Orthorhombic Y2SbTe from first principles

This crystal was derived from Y2SbTe (R-3m) by rearranging the Sb and Te atoms into a pattern of space group Imma.

Method
We optimised the atoms and lattice with plane-wave r2SCAN in VASP, keeping the symmetry. For comparison we relaxed it with PBEsol (VASP) and the machine-learned potential MACE-MPA-0.

Computing times, on virtual CPUs of a shared AMD EPYC server
Method | k-points | One run
r2SCAN (VASP) | 5×5×5 | 4.6 min on 16 CPUs
PBEsol (VASP) | 5×5×5 | 2.3 min on 12 CPUs
MACE-MPA-0 | n/a | under 1 s on 1 CPU
One run is the wall time to compute the 16-atom cell from scratch, at fixed geometry with those k-points, plus any analysis of its bands, orbitals and charges, which differs between methods.

The density of states is a broadened average over interpolated bands, and can be 20% or more from the value at the Fermi level itself. The k-mesh alone can make changes of about 3% in the density of states, so its trend here is hardly resolved.

Structure
data_Y2SbTe
_symmetry_space_group_name_H-M 'Imma'
_symmetry_Int_Tables_number 74
_cell_length_a 8.749
_cell_length_b 12.384
_cell_length_c 8.756
_cell_angle_alpha 90
_cell_angle_beta 90
_cell_angle_gamma 90
loop_
_atom_site_label
_atom_site_fract_x
_atom_site_fract_y
_atom_site_fract_z
Y1 0 0.25 0.5091
Y2 0 0.75 0.0074
Y3 0.25 0.0043 0.75
Sb1 0.25 0.25 0.75
Sb2 0 0 0
Te1 0 0 0.5
Te2 0.25 0.25 0.25

Properties
Property | Method and value
Formation energy (eV/atom) | r2SCAN gives −1.521, PBEsol gives −1.328, MACE-MPA-0 gives −1.300
Volume per atom (Å³) | r2SCAN gives 29.65, PBEsol gives 28.41, MACE-MPA-0 gives 29.70
Bulk modulus (GPa) | MACE-MPA-0 gives 58
Density of states within 0.4 eV of E_F (states/eV per atom) | r2SCAN gives 0.38, PBEsol gives 0.39

It has no band gap in r2SCAN, and the states at the Fermi level are mainly Y d.

Stability
At 0 K, MACE-MPA-0 finds no imaginary vibration at the zone centre. In r2SCAN another ordering, of space group R-3m, lies 3 meV/atom lower.